La3Y3Zn3AlSn2 (Imm2)

La3Y3Zn3AlSn2 was derived from LaYZnAl (F-43m) by replacing 66.7% of the Al by Ga in an ordered pattern, then replacing Ga by Sn.

Method
We optimised the atoms and lattice with plane-wave r2SCAN in our DFT code, keeping the symmetry. For comparison we relaxed it with the hybrid HSE06 (our DFT code), PBEsol (our DFT code) and the machine-learned potential MACE-MPA-0.

Computing times, on virtual CPUs of a shared AMD EPYC server
Method | k-points | One run
r2SCAN (our DFT code) | 6×6×6 | 2.8 min on 1 CPU
PBEsol (our DFT code) | 6×6×6 | 2 min on 1 CPU
TM (VASP) | 6×6×6 | not given
HSE06 (our DFT code) | 6×6×6 | 2.1 min on 12 CPUs
MACE-MPA-0 | n/a | under 1 s on 1 CPU
One run is the wall time to compute the 12-atom cell from scratch, at fixed geometry with those k-points, plus any analysis of its bands, orbitals and charges, which differs between methods.

HSE06 tends to make a metal's bands too wide and its moments too large, so a GGA is often nearer to measurement. The density of states is a broadened average over interpolated bands, and can be 20% or more from the value at the Fermi level itself.

Structure
The crystal is orthorhombic (Imm2). Its primitive cell in extended XYZ format, in Å:
12
Lattice="0 3.7445 3.7445 7.4968 0 0 3.7484 3.7395 -7.484" pbc="T T T"
Sn 5.634 5.61 -5.61
Sn 9.382 5.616 -1.871
Al 5.591 1.871 -1.871
Zn 5.611 1.918 1.826
Zn 5.611 5.567 -1.823
Zn 1.919 1.871 -1.871
Y 3.751 0 0
Y 3.751 3.741 -3.741
Y 7.489 3.743 0.002
La 7.46 0.047 -0.047
La 7.46 3.694 -3.694
La 3.811 3.743 0.002

Stability
At 0 K, r2SCAN finds no imaginary vibration at the zone centre.

Properties
Property | r2SCAN | HSE06 | PBEsol | MACE-MPA-0
Formation energy (eV/atom) | −0.525 | −0.551 | −0.487 | −0.489
Volume per atom (Å³) | 26.25 | 26.28 | 25.18 | 26.44
Bulk modulus (GPa) | n/a | n/a | n/a | 54
Density of states within 0.4 eV of E_F (states/eV per atom) | 0.59 | 0.48 | 0.65 | n/a
Highest phonon at Γ (cm⁻¹) | 232 | n/a | 235 | 203

It has no band gap in r2SCAN, and the states at the Fermi level are mainly Y d and La d. It has none in HSE06 either.